Relaxed structures: MgCdSSe

The amount of Br in MgCdSSe was varied, by putting it in place of one Se atom in cells of 28 and 16 atoms. In each cell the atoms and the lattice relaxed.

Br substituting for Se in MgCdSSe (R3m), 14.3% Br, relaxed in PBEsol (GPAW):
{"group": "R3", "cell": {"a": 11.1, "c": 20.338}, "sites": [["Br", "3a", 0, 0, 0.3422], ["Cd", "3a", 0, 0, 0.1917], ["Cd", "9b", 0.0436, 0.2351, 0.8779], ["Cd", "9b", 0.1433, 0.7156, 0.2106], ["Mg", "3a", 0, 0, 0.7178], ["Mg", "9b", 0.0499, 0.2515, 0.3872], ["Mg", "9b", 0.1425, 0.7161, 0.718], ["S", "3a", 0, 0, 0.8379], ["S", "9b", 0.048, 0.2366, 0.5055], ["S", "9b", 0.141, 0.7173, 0.8385], ["Se", "9b", 0.0491, 0.2375, 0.0083], ["Se", "9b", 0.1429, 0.7145, 0.3408]]}

Br substituting for Se in MgCdSSe (R3m), 25% Br, relaxed in PBEsol (GPAW):
{"group": "R3m", "cell": {"a": 8.441, "c": 20.405}, "sites": [["Br", "3a", 0, 0, 0.3732], ["Cd", "3a", 0, 0, 0.5243], ["Cd", "9b", 0.0036, 0.5018, 0.5032], ["Mg", "3a", 0, 0, 0.9947], ["Mg", "9b", 0.1749, 0.3497, 0.3268], ["S", "3a", 0, 0, 0.8751], ["S", "9b", 0.0083, 0.5041, 0.8752], ["Se", "9b", 0.1676, 0.3353, 0.7058]]}
